Computed properties of SiTi3N2 (Amm2)

SiTi3N2 was modelled from HfTi3N2 (Amm2; itself made from Ti2N by substitution) by replacing Hf by Si.

Structure relaxed by PBEsol in a DFT program. Relaxed separately: the machine-learned potential PET-OMat-S.

Computing times, on virtual CPUs of a shared Intel Xeon (Granite Rapids) server
Method | k-points | One run
PBEsol | 11×7×7 | 39 s on 1 CPU
r2SCAN | 11×7×7 | 44 s on 1 CPU
PET-OMat-S | n/a | under 1 s on 1 CPU
One run is the wall time to compute the 6-atom cell from scratch, at fixed geometry with those k-points, plus any analysis of its bands, orbitals and charges, which differs between methods.

An atom moved by 0.9 Å as the cell relaxed, so its bonds may not be those that it was built with. The cell's proportions changed by 73% as it relaxed. A machine-learned potential finds that this structure, once disturbed, distorts and gains at least 7 meV per atom. The plasma energy is the unscreened one, from the bands' slopes on the Fermi surface, which was sampled on a fine grid of its own, and not on the k-mesh. It is not the plasmon's energy, which is shifted by transitions between bands. Among metals that have been measured, Drude fits to optical data mostly come within 10% of such values for simple and noble metals. They are up to about 40% lower for transition metals and their compounds, and lower still for strongly correlated ones. The mean over directions is a root mean square. The product ρλ of resistivity and mean free path follows from the Fermi surface alone, which was sampled on a fine grid of its own, and not on the k-mesh. It assumes one mean free path λ for all electrons, and gives neither ρ nor λ by itself. The smaller it is, the less resistivity a thin film's or wire's surfaces add. As a guide to real films it is rough: among metals that have been measured, fits to resistivity against thickness match it for some, and are larger for most, at times tenfold. The mean over directions is a harmonic one.

The crystal is orthorhombic (Amm2). Its primitive cell in fractional coordinates:
a, b, c = 2.944, 5.648, 5.648 Å; α, β, γ = 58.29°, 90°, 90°
N 0.5 0.5513 0.5513
N 0 0.8937 0.8937
Ti 0.5 0.769 0.769
Ti 0 0.7814 0.2884
Ti 0 0.2884 0.7814
Si 0.5 0.2161 0.2161

Formation energy (eV/atom): PBEsol gives −1.099, PET-OMat-S gives −1.046
Volume per atom (Å³): PBEsol gives 13.32, PET-OMat-S gives 13.69
Drude plasma energy (mean over directions), in eV: PBEsol gives 2.97
Resistivity times mean free path, ρλ (mean over directions), in 10⁻¹⁶ Ω m²: PBEsol gives 14.6

It has no band gap in PBEsol, and the states at the Fermi level are mainly Ti d.

At 0 K, PBEsol finds almost no stiffness against one strain, though r2SCAN in a DFT program finds no imaginary vibration at the zone centre.